Relaxed structures: SiC

Biaxial strain was applied to SiC in the (0001) plane. Positive strain is tensile. The atoms and the rest of the lattice relaxed, so that the only stress is the imposed one.

SiC (R3m), +0.5% biaxial strain in the (0001) plane, relaxed in PBEsol (VASP):
{"group": "R3m", "cell": {"a": 3.096, "c": 60.381}, "sites": [["C", "3a", 0, 0, 0.0313], ["C", "3a", 0, 0, 0.1563], ["C", "3a", 0, 0, 0.2812], ["C", "3a", 0, 0, 0.4478], ["C", "3a", 0, 0, 0.5312], ["C", "3a", 0, 0, 0.6562], ["C", "3a", 0, 0, 0.7395], ["C", "3a", 0, 0, 0.9062], ["Si", "3a", 0, 0, 0.1249], ["Si", "3a", 0, 0, 0.2499], ["Si", "3a", 0, 0, 0.4165], ["Si", "3a", 0, 0, 0.4999], ["Si", "3a", 0, 0, 0.6249], ["Si", "3a", 0, 0, 0.7082], ["Si", "3a", 0, 0, 0.8749], ["Si", "3a", 0, 0, 0.9999]]}

SiC (R3m), +1% biaxial strain in the (0001) plane, other dimensions held, relaxed in PBEsol (VASP):
{"group": "R3m", "cell": {"a": 3.112, "c": 60.444}, "sites": [["C", "3a", 0, 0, 0.0938], ["C", "3a", 0, 0, 0.2604], ["C", "3a", 0, 0, 0.3438], ["C", "3a", 0, 0, 0.4687], ["C", "3a", 0, 0, 0.5521], ["C", "3a", 0, 0, 0.7188], ["C", "3a", 0, 0, 0.8437], ["C", "3a", 0, 0, 0.9687], ["Si", "3a", 0, 0, 0.0001], ["Si", "3a", 0, 0, 0.1251], ["Si", "3a", 0, 0, 0.2918], ["Si", "3a", 0, 0, 0.3752], ["Si", "3a", 0, 0, 0.5001], ["Si", "3a", 0, 0, 0.5835], ["Si", "3a", 0, 0, 0.7501], ["Si", "3a", 0, 0, 0.8751]]}
